Relaxed structures: Zr6CN5

A uniaxial stress strained Zr6CN5 along [010]. Positive strain is tensile. Indices refer to the conventional cell of the ordered crystal (C2/m). On the cubic axes of the simpler crystal in which C and N aren't told apart, [010] is of the type <110>. The atoms and the rest of the lattice relaxed, so that the only stress is the imposed one.

Zr6CN5 (C2/m), relaxed in vdW-DF2 (SIESTA):
{"group": "C2/m", "cell": {"a": 5.772, "b": 10.0, "c": 5.777, "beta": 109.54}, "sites": [["C", "2a", 0, 0, 0], ["N", "2d", 0, 0.5, 0.5], ["N", "4g", 0, 0.3327, 0], ["N", "4h", 0, 0.1656, 0.5], ["Zr", "4i", 0.2464, 0, 0.7568], ["Zr", "8j", 0.2461, 0.1639, 0.2488]]}

Zr6CN5 (C2/m), -2% uniaxial strain along [010], relaxed in r2SCAN (VASP):
{"group": "C2/m", "cell": {"a": 5.667, "b": 9.584, "c": 5.673, "beta": 109.27}, "sites": [["C", "2a", 0, 0, 0], ["N", "2d", 0, 0.5, 0.5], ["N", "4g", 0, 0.3331, 0], ["N", "4h", 0, 0.1659, 0.5], ["Zr", "4i", 0.2473, 0, 0.7556], ["Zr", "8j", 0.2474, 0.1651, 0.2488]]}

Zr6CN5 (C2/m), -2% uniaxial strain along [010], relaxed in PBEsol (VASP):
{"group": "C2/m", "cell": {"a": 5.624, "b": 9.513, "c": 5.631, "beta": 109.21}, "sites": [["C", "2a", 0, 0, 0], ["N", "2d", 0, 0.5, 0.5], ["N", "4g", 0, 0.3331, 0], ["N", "4h", 0, 0.1657, 0.5], ["Zr", "4i", 0.2484, 0, 0.7539], ["Zr", "8j", 0.2483, 0.1657, 0.2493]]}

Zr6CN5 (C2/m), -2% uniaxial strain along [010], relaxed in vdW-DF2 (SIESTA):
{"group": "C2/m", "cell": {"a": 5.797, "b": 9.8, "c": 5.802, "beta": 109.33}, "sites": [["C", "2a", 0, 0, 0], ["N", "2d", 0, 0.5, 0.5], ["N", "4g", 0, 0.3331, 0], ["N", "4h", 0, 0.1657, 0.5], ["Zr", "4i", 0.2462, 0, 0.7573], ["Zr", "8j", 0.2463, 0.1644, 0.2489]]}

Zr6CN5 (C2/m), -1% uniaxial strain along [010], relaxed in r2SCAN (VASP):
{"group": "C2/m", "cell": {"a": 5.656, "b": 9.682, "c": 5.661, "beta": 109.41}, "sites": [["C", "2a", 0, 0, 0], ["N", "2d", 0, 0.5, 0.5], ["N", "4g", 0, 0.3329, 0], ["N", "4h", 0, 0.1659, 0.5], ["Zr", "4i", 0.2474, 0, 0.7553], ["Zr", "8j", 0.2474, 0.1648, 0.2488]]}

Zr6CN5 (C2/m), -1% uniaxial strain along [010], relaxed in PBEsol (VASP):
{"group": "C2/m", "cell": {"a": 5.613, "b": 9.61, "c": 5.619, "beta": 109.37}, "sites": [["C", "2a", 0, 0, 0], ["N", "2d", 0, 0.5, 0.5], ["N", "4g", 0, 0.3329, 0], ["N", "4h", 0, 0.1657, 0.5], ["Zr", "4i", 0.2485, 0, 0.7536], ["Zr", "8j", 0.2483, 0.1655, 0.2493]]}

Zr6CN5 (C2/m), -1% uniaxial strain along [010], relaxed in vdW-DF2 (SIESTA):
{"group": "C2/m", "cell": {"a": 5.785, "b": 9.9, "c": 5.789, "beta": 109.44}, "sites": [["C", "2a", 0, 0, 0], ["N", "2d", 0, 0.5, 0.5], ["N", "4g", 0, 0.3329, 0], ["N", "4h", 0, 0.1657, 0.5], ["Zr", "4i", 0.2463, 0, 0.757], ["Zr", "8j", 0.2462, 0.1642, 0.2489]]}

Zr6CN5 (C2/m), +1% uniaxial strain along [010], relaxed in r2SCAN (VASP):
{"group": "C2/m", "cell": {"a": 5.633, "b": 9.877, "c": 5.638, "beta": 109.64}, "sites": [["C", "2a", 0, 0, 0], ["N", "2d", 0, 0.5, 0.5], ["N", "4g", 0, 0.3325, 0], ["N", "4h", 0, 0.1658, 0.5], ["Zr", "4i", 0.2477, 0, 0.7548], ["Zr", "8j", 0.2473, 0.1644, 0.2488]]}

Zr6CN5 (C2/m), +1% uniaxial strain along [010], relaxed in PBEsol (VASP):
{"group": "C2/m", "cell": {"a": 5.59, "b": 9.804, "c": 5.595, "beta": 109.66}, "sites": [["C", "2a", 0, 0, 0], ["N", "2d", 0, 0.5, 0.5], ["N", "4g", 0, 0.3326, 0], ["N", "4h", 0, 0.1657, 0.5], ["Zr", "4i", 0.2487, 0, 0.7531], ["Zr", "8j", 0.2483, 0.1651, 0.2494]]}

Zr6CN5 (C2/m), +1% uniaxial strain along [010], relaxed in vdW-DF2 (SIESTA):
{"group": "C2/m", "cell": {"a": 5.76, "b": 10.1, "c": 5.765, "beta": 109.63}, "sites": [["C", "2a", 0, 0, 0], ["N", "2d", 0, 0.5, 0.5], ["N", "4g", 0, 0.3325, 0], ["N", "4h", 0, 0.1655, 0.5], ["Zr", "4i", 0.2466, 0, 0.7566], ["Zr", "8j", 0.246, 0.1636, 0.2488]]}

Zr6CN5 (C2/m), +2% uniaxial strain along [010], relaxed in r2SCAN (VASP):
{"group": "C2/m", "cell": {"a": 5.621, "b": 9.975, "c": 5.626, "beta": 109.73}, "sites": [["C", "2a", 0, 0, 0], ["N", "2d", 0, 0.5, 0.5], ["N", "4g", 0, 0.3324, 0], ["N", "4h", 0, 0.1657, 0.5], ["Zr", "4i", 0.2478, 0, 0.7546], ["Zr", "8j", 0.2472, 0.1641, 0.2488]]}

Zr6CN5 (C2/m), +2% uniaxial strain along [010], relaxed in PBEsol (VASP):
{"group": "C2/m", "cell": {"a": 5.578, "b": 9.901, "c": 5.583, "beta": 109.78}, "sites": [["C", "2a", 0, 0, 0], ["N", "2d", 0, 0.5, 0.5], ["N", "4g", 0, 0.3325, 0], ["N", "4h", 0, 0.1656, 0.5], ["Zr", "4i", 0.2487, 0, 0.7529], ["Zr", "8j", 0.2483, 0.1649, 0.2494]]}

Zr6CN5 (C2/m), +2% uniaxial strain along [010], relaxed in vdW-DF2 (SIESTA):
{"group": "C2/m", "cell": {"a": 5.747, "b": 10.2, "c": 5.752, "beta": 109.68}, "sites": [["C", "2a", 0, 0, 0], ["N", "2d", 0, 0.5, 0.5], ["N", "4g", 0, 0.3323, 0], ["N", "4h", 0, 0.1655, 0.5], ["Zr", "4i", 0.2468, 0, 0.7563], ["Zr", "8j", 0.2459, 0.1633, 0.2487]]}

Zr6CN5 (C2/m), +2% uniaxial strain along [010], other dimensions held, relaxed in r2SCAN (VASP):
{"group": "C2/m", "cell": {"a": 5.644, "b": 9.975, "c": 5.65, "beta": 109.53}, "sites": [["C", "2a", 0, 0, 0], ["N", "2d", 0, 0.5, 0.5], ["N", "4g", 0, 0.3324, 0], ["N", "4h", 0, 0.1657, 0.5], ["Zr", "4i", 0.2477, 0, 0.7548], ["Zr", "8j", 0.2469, 0.164, 0.2486]]}

Zr6CN5 (C2/m), +2% uniaxial strain along [010], other dimensions held, relaxed in PBEsol (VASP):
{"group": "C2/m", "cell": {"a": 5.601, "b": 9.901, "c": 5.607, "beta": 109.52}, "sites": [["C", "2a", 0, 0, 0], ["N", "2d", 0, 0.5, 0.5], ["N", "4g", 0, 0.3325, 0], ["N", "4h", 0, 0.1657, 0.5], ["Zr", "4i", 0.2487, 0, 0.753], ["Zr", "8j", 0.248, 0.1648, 0.2493]]}

Zr6CN5 (C2/m), +2% uniaxial strain along [010], other dimensions held, relaxed in vdW-DF2 (SIESTA):
{"group": "C2/m", "cell": {"a": 5.772, "b": 10.2, "c": 5.777, "beta": 109.54}, "sites": [["C", "2a", 0, 0, 0], ["N", "2d", 0, 0.5, 0.5], ["N", "4g", 0, 0.3324, 0], ["N", "4h", 0, 0.1654, 0.5], ["Zr", "4i", 0.2466, 0, 0.7566], ["Zr", "8j", 0.2456, 0.1633, 0.2485]]}
